Relaxed structures: CoFe3N4

The Co and Fe atoms of CoFe3N4 were arranged in different patterns on the sites that they share. All patterns used one cell of 16 atoms with 8 of these sites, and the atoms and the lattice relaxed.

CoFe3N4 (Pc), relaxed in r2SCAN (VASP):
{"group": "Pc", "cell": {"a": 5.145, "b": 5.957, "c": 5.152, "beta": 109.36}, "sites": [["Co", "2a", 0.0062, 0.1344, 0.5059], ["Fe", "2a", 0.4882, 0.1219, 0.9945], ["Fe", "2a", 0.5013, 0.3722, 0.4983], ["Fe", "2a", 0.9976, 0.3797, 0.9912], ["N", "2a", 0.1186, 0.1244, 0.8815], ["N", "2a", 0.1296, 0.3791, 0.3634], ["N", "2a", 0.6216, 0.3729, 0.8739], ["N", "2a", 0.6231, 0.123, 0.3706]]}

CoFe3N4 (Fmm2), relaxed in r2SCAN (VASP):
{"group": "Fmm2", "cell": {"a": 5.948, "b": 5.952, "c": 8.425}, "sites": [["Co", "4a", 0, 0, 0.0106], ["Fe", "4a", 0, 0, 0.5102], ["Fe", "8b", 0.25, 0.25, 0.2603], ["N", "8c", 0, 0.2466, 0.3837], ["N", "8d", 0.2466, 0, 0.6373]]}

CoFe3N4 (Fmm2), relaxed in PBEsol (VASP):
{"group": "Fmm2", "cell": {"a": 5.919, "b": 5.921, "c": 8.385}, "sites": [["Co", "4a", 0, 0, 0.017], ["Fe", "4a", 0, 0, 0.5166], ["Fe", "8b", 0.25, 0.25, 0.2667], ["N", "8c", 0, 0.2471, 0.3902], ["N", "8d", 0.2468, 0, 0.6434]]}

CoFe3N4 (Amm2), relaxed in r2SCAN (VASP):
{"group": "Amm2", "cell": {"a": 2.974, "b": 5.954, "c": 8.424}, "sites": [["Co", "2b", 0.5, 0, 0.0138], ["Fe", "2b", 0.5, 0, 0.5191], ["Fe", "4d", 0, 0.2469, 0.767], ["N", "2a", 0, 0, 0.3914], ["N", "2a", 0, 0, 0.8882], ["N", "4e", 0.5, 0.2487, 0.6435]]}

CoFe3N4 (Amm2), relaxed in PBEsol (VASP):
{"group": "Amm2", "cell": {"a": 2.96, "b": 5.922, "c": 8.385}, "sites": [["Co", "2a", 0, 0, 0.0079], ["Fe", "2a", 0, 0, 0.5129], ["Fe", "4e", 0.5, 0.2473, 0.7608], ["N", "2b", 0.5, 0, 0.3854], ["N", "2b", 0.5, 0, 0.8821], ["N", "4d", 0, 0.2488, 0.6371]]}

CoFe3N4 (Pmm2), relaxed in r2SCAN (VASP):
{"group": "Pmm2", "cell": {"a": 2.973, "b": 5.956, "c": 4.21}, "sites": [["Co", "1a", 0, 0, 0.9642], ["Fe", "1b", 0, 0.5, 0.9789], ["Fe", "2h", 0.5, 0.2525, 0.4745], ["N", "1c", 0.5, 0, 0.7094], ["N", "1d", 0.5, 0.5, 0.7283], ["N", "2g", 0, 0.2509, 0.2264]]}

CoFe3N4 (Pmm2), relaxed in PBEsol (VASP):
{"group": "Pmm2", "cell": {"a": 2.959, "b": 5.939, "c": 4.173}, "sites": [["Co", "1a", 0, 0, 0.954], ["Fe", "1b", 0, 0.5, 0.9859], ["Fe", "2h", 0.5, 0.2572, 0.4764], ["N", "1c", 0.5, 0, 0.7009], ["N", "1d", 0.5, 0.5, 0.7373], ["N", "2g", 0, 0.2455, 0.2258]]}
